Magnetic moments of LiCuCrF6 (P42nm)

The starting structure is that of LiCuCoF6 (P42nm), with Co replaced by Cr.

Method
VASP relaxed the atoms and the lattice in PBE+U, with PBE PAW potentials (Li_sv, F, Cr_pv, Cu), a 520 eV cutoff, Gaussian smearing of 0.05 eV, U = 3.7 eV on Cr d and 5×5×3 k-points along the computed cell's own vectors. r2SCAN was run once at that geometry, with no U, from the same starting spins. Its potential for Cr has the 3p shell in the core. The spins are collinear and spin–orbit coupling is left out, so no moment has an orbital part. An atom's moment is the part within a sphere round it, so the atoms' moments needn't add up to the cell's. In a test, such moments on V to Ni lay typically 0.2 to 0.4 μB from measured ordered moments. In a test, a search of spin orders like the one below ended with antiparallel spins for three in four known antiferromagnets, and with parallel ones for seven in eight ferromagnets.

Computing times, on virtual CPUs of a shared server
Method | k-points | Work | Runs | Total CPU time
PBE+U (VASP) | 5×5×3 | 1 cell of 18 atoms, relaxed | 13 | 2.7 h
r2SCAN (VASP) | 5×5×3 | 1 cell of 18 atoms, fixed geometry | 1 | 77 min
A total includes any relaxation, mostly from another method's geometry, and further runs for band edges, spin states, other properties or references, whose cells and meshes can differ.

In a metal, r2SCAN tends to overstate moments. The PBE+U formation energy is against the pure elements, each relaxed by the same method but with no U on Cr. It includes the fitted corrections of Wang et al. (2021) that the Materials Project uses: −0.462 eV for each F and −1.999 eV for each Cr. In a test on known compounds, such values lay typically 0.05 eV per atom from measured enthalpies, and over 0.18 in one case of ten. It doesn't show whether the crystal is stable against other compounds.

Results
Net spin moment of the 18-atom cell: PBE+U gives 4.00 μB, r2SCAN gives 4.00 μB
Formation energy: PBE+U gives −2.672 eV/atom
Volume: PBE+U gives 11.31 Å³ per atom

In PBE+U the state given has antiparallel spins that don't cancel, and no gap or one of under 0.1 eV. Its spins started with sizes of 4 μB on Cr and 1 μB on Cu. The crystal was first relaxed from a start with parallel spins, and two other patterns of signs were then tried at that geometry. The lower lay 21 meV per atom of Cr or Cu below the first state, so it was relaxed in its turn and is the one given. The first had parallel spins, with a net moment of 8.00 μB for this cell. An order that wasn't tried may lie lower. The relaxation kept the symmetry of the atoms and their starting spins. Any distortions of under 0.02 Å were then averaged out.

Structure
The crystal is tetragonal, P42nm (No. 102), with a = 4.662 Å, c = 9.366 Å. These and the sites are of the conventional cell, and the computed one has 18 atoms.

Element | Site | Position | Spin moment in PBE+U (μB) | Spin moment in r2SCAN (μB)
Li | 2a | 0, 0, 0.6706 | 0.00 | 0.00
F | 4c | 0.1941, 0.8059, 0.1768 | −0.03 | −0.01
F | 4c | 0.1982, 0.8018, 0.4921 | −0.06 | −0.05
F | 4c | 0.2937, 0.2937, 0.3312 | −0.03 | −0.01
Cr | 2a | 0, 0, 0.3328 | 2.90 | 2.85
Cu | 2a | 0, 0, 0.9965 | −0.73 | −0.79